Magnetic moments of EuYNi2B8 (I4/mmm)

The starting structure is that of YNiB4 (I4/mmm), with the Y on one of its sites replaced by Eu.

VASP relaxed the atoms and the lattice in PBE+U, with PBE PAW potentials (B, Ni_pv, Y_sv, Eu), a 520 eV cutoff, Gaussian smearing of 0.1 eV, U = 6 eV on Eu f and 5×5×5 k-points along the computed cell's own vectors. The spins are collinear and spin–orbit coupling is left out, so no moment has an orbital part. An atom's moment is the part within a sphere round it, so the atoms' moments needn't add up to the cell's. In a test, a search of spin orders like the one below ended with antiparallel spins for three in four known antiferromagnets, and with parallel ones for seven in eight ferromagnets.

Computing times, on virtual CPUs of a shared Intel Xeon server
Method | k-points | Work | Runs | Total CPU time
PBE+U (VASP) | 5×5×5 | 1 cell of 24 atoms, relaxed | 5 | 8.7 h
A total includes any relaxation, mostly from another method's geometry, and further runs for band edges, spin states, other properties or references, whose cells and meshes can differ.

The PBE+U formation energy is against the pure elements, each relaxed by the same method, and has no fitted corrections. In a test on known compounds, such values lay typically 0.05 eV per atom from measured enthalpies, and over 0.18 in one case of ten. It doesn't show whether the crystal is stable against other compounds.

The crystal is tetragonal, I4/mmm (No. 139), with a = 7.612 Å, c = 8.583 Å. These and the sites are of the conventional cell, and the computed one has 24 atoms.

Element | Site | Position | Spin moment in PBE+U (μB)
B | 16l | 0.1129, 0.2780, 0 | −0.01
B | 16m | 0.2650, 0.2650, 0.1517 | −0.01
Ni | 8j | 0, 0.2278, 1/2 | 0.01
Y | 4d | 0, 1/2, 1/4 | 0.01
Eu | 4e | 0, 0, 0.2008 | 6.62

Net spin moment of the 24-atom cell: PBE+U gives 13.91 μB
Formation energy: PBE+U gives −0.476 eV/atom
Volume: PBE+U gives 10.36 Å³ per atom

In PBE+U the state given has parallel spins, and no gap or one of under 0.1 eV. Its spins started with sizes of 1.5 μB on Ni and 7 μB on Eu. The crystal was first relaxed from a start with the spin of Eu opposed to those of the 3d metals, and two other patterns of signs were then tried at that geometry. The first state is the one given. The nearest other had antiparallel spins that cancel, and lay 5 meV per atom of Eu above it. So small a difference leaves the true order open. The relaxation kept the symmetry of the atoms and their starting spins. Any distortions of under 0.02 Å were then averaged out.